Hexagonal LiScO2 from first principles

This crystal was built from AgGaO2 (P3m1; itself made from ZnO by substitution) by replacing Ag by Li, then replacing Ga by Al, then replacing Al by Sc.

Method
VASP relaxed the cell in PBE, with PBE PAW potentials (Li_sv, O, Sc_sv), a 520 eV cutoff, Gaussian smearing of 0.02 eV. That geometry also served for G0W0@PBE (ABINIT). A copy was also relaxed with the machine-learned potential MACE-MPA-0.

Computing times, on virtual CPUs of a shared server
Method | k-points | One run
PBE (VASP) | 11×11×6 | not given
SCAN (GPAW) | 11×11×6 | 2.5 min on 2 CPUs
PBEsol0 (VASP) | 6×6×3 | not given
G0W0@PBE (ABINIT) | 5×5×3 | not given
MACE-MPA-0 | n/a | under 1 s on 1 CPU
One run is the wall time to compute the 4-atom cell from scratch, at fixed geometry with those k-points, plus any analysis of its bands, orbitals and charges, which differs between methods.

The cell's proportions changed by 44% as it relaxed. The G0W0@PBE k-mesh misses a band edge, which was reached by a step of 0.58 eV along the PBE bands.

Properties
Band gap (eV): PBE gives 3.00, G0W0@PBE gives 5.29
Formation energy (eV/atom): PBE gives −2.920, MACE-MPA-0 gives −3.017
Volume per atom (Å³): PBE gives 11.62, MACE-MPA-0 gives 11.77
Mean static permittivity: PBE gives 14.6
Bulk modulus (GPa): PBE gives 130, MACE-MPA-0 gives 110

In PBE the gap is indirect; the valence edge is mainly O p; the conduction edge is mainly Sc d. The force field rigid-ion Morse disagrees on the bulk modulus, giving 163 GPa.

Experiment
A sample of this composition has been made, with a cell that fits I41/amd (Zhao et al., 2015).

Stability
At 0 K, PBE finds no imaginary vibration at the zone centre.

Structure
The crystal is hexagonal (P-6m2). Its primitive cell in JSON:
{"lattice_angstrom": [[3.6069, 0.0, 0.0], [-1.8034, 3.1236, 0.0], [0.0, 0.0, 4.1263]], "species": ["O", "O", "Sc", "Li"], "fractional": [[0.0, 0.0, 0.9401], [0.6667, 0.3333, 0.4402], [0.6667, 0.3333, 0.9402], [0.0, 0.0, 0.4401]]}